YAlI4 (C2/m)

YAlI4 was derived from YGaI4 (C2/m) by replacing Ga by Al.

r2SCAN+rVV10: meta-GGA DFT (our DFT code), gave the structure
HSE06: hybrid DFT (VASP), at the r2SCAN+rVV10 geometry
rVV10: plane-wave DFT (our DFT code), relaxed for itself
DD-RSH-CAM: dielectric-dependent hybrid DFT (VASP), at the r2SCAN+rVV10 geometry

Computing times, on virtual CPUs of a shared AMD EPYC server
Method | k-points | One run
r2SCAN+rVV10 (our DFT code) | 6×4×6 | 76 s on 1 CPU
rVV10 (our DFT code) | 6×4×6 | 62 s on 1 CPU
TPSS (VASP) | 6×4×6 | not given
HSE06 (VASP) | 3×2×3 | not given
DD-RSH-CAM (VASP) | 3×2×3 | not given
One run is the wall time to compute the 6-atom cell from scratch, at fixed geometry with those k-points, plus any analysis of its bands, orbitals and charges, which differs between methods. One run of DD-RSH-CAM (VASP) leaves out the run for its permittivity.

Spin-orbit coupling is left out of the properties listed below, though the crystal holds I. The formation energy's elemental references include the I2 molecule. DD-RSH-CAM is a range-separated dielectric-dependent hybrid on PBE, with full exact exchange at short range and a share 1/ε∞ at long range. Its range is here the published mean, and isn't fitted. By the cell's electronic permittivity in r2SCAN, 1/ε∞ is 18.0%.

Property | Method and value
Band gap (eV) | r2SCAN+rVV10 gives 0.63, HSE06 gives 1.18, rVV10 gives 0.59, DD-RSH-CAM gives 1.66
Formation energy (eV/atom) | r2SCAN+rVV10 gives −1.298, rVV10 gives −1.297
Volume per atom (Å³) | r2SCAN+rVV10 gives 40.06, rVV10 gives 40.50
Bulk modulus (GPa) | rVV10 gives 15
Harmonic-mean hole mass (m_e) | r2SCAN+rVV10 gives 0.41, rVV10 gives 0.42
Shear modulus (GPa) | rVV10 gives 8

In r2SCAN+rVV10 the gap is nearly direct; the valence edge is mainly I p and Al s; the conduction edge is mainly Y d. Local-orbital LDA in the program SIESTA disagrees on the band gap, giving 0.04 eV.

At 0 K, r2SCAN+rVV10 finds no imaginary vibration at the zone centre.

The crystal is monoclinic (C2/m). Its primitive cell in POSCAR format:
YAlI4
1.0
0 4.3976 0
-3.644 0 7.2202
7.7486 -2.1988 -0.3538
Al Y I
1 1 4
Direct
0.5 0.5 0
0 0 0
0.1249 0.8158 0.2498
0.8751 0.1842 0.7502
0.3714 0.723 0.7427
0.6286 0.277 0.2573

Y has 6 I at 2.97 to 3.07 Å; Al has 6 I at 3.20 to 3.28 Å.